Monoclinic AlIn3PAsSb2 from first principles

AlIn3PAsSb2 was modelled from In4PAsSb2 (Cm; itself made from InAs by substitution) by replacing 25% of the In by Al in an ordered pattern.

We optimised the atoms and lattice with plane-wave r2SCAN, keeping the symmetry. For comparison we relaxed it with PBEsol and the machine-learned potential MACE-MPA-0.

Computing times, on virtual CPUs of a shared AMD EPYC server
Method | k-points | One run
r2SCAN | 8×8×5 | 2.7 min on 1 CPU
PBEsol | 8×8×5 | 2.4 min on 1 CPU
HSE06 | 8×8×5 | 73 s on 12 CPUs
MACE-MPA-0 | n/a | under 1 s on 1 CPU
One run is the wall time to compute the 8-atom cell from scratch, at fixed geometry with those k-points, plus any analysis of its bands, orbitals and charges, which differs between methods.

The formation energy's elemental references include orthorhombic P. The hardness isn't simulated, but is estimated as 0.151 times the shear modulus, by Teter's empirical rule. In tests on known covalent crystals, that was typically within 20% of the measured hardness, and at times 50% off. It leaves out the hardening of real samples by alloying, dopants and other defects.

data_AlIn3PAsSb2
_symmetry_space_group_name_H-M 'Cm'
_symmetry_Int_Tables_number 8
_cell_length_a 14.578
_cell_length_b 4.347
_cell_length_c 7.554
_cell_angle_alpha 90
_cell_angle_beta 99.93
_cell_angle_gamma 90
loop_
_atom_site_label
_atom_site_fract_x
_atom_site_fract_y
_atom_site_fract_z
P1 0.0063 0 0.0178
As1 0.5012 0 0.4849
Al1 0.5522 0 0.1786
In1 0.3175 0 0.4332
In2 0.0554 0 0.6914
In3 0.8278 0 0.949
Sb1 0.7375 0 0.242
Sb2 0.2522 0 0.7531

Property | r2SCAN | PBEsol | MACE-MPA-0
Formation energy (eV/atom) | −0.277 | −0.115 | −0.159
Volume per atom (Å³) | 29.47 | 29.07 | 30.06
Bulk modulus (GPa) | n/a | 52 | 48
Vickers hardness estimate (GPa) | n/a | 3.7 | 2.9

It has no band gap in r2SCAN.

At 0 K, r2SCAN finds no imaginary vibration at the zone centre. Its r2SCAN energy of mixing from In4PAsSb2 and Al4PAsSb2 in the Cm structure is +27 meV/atom.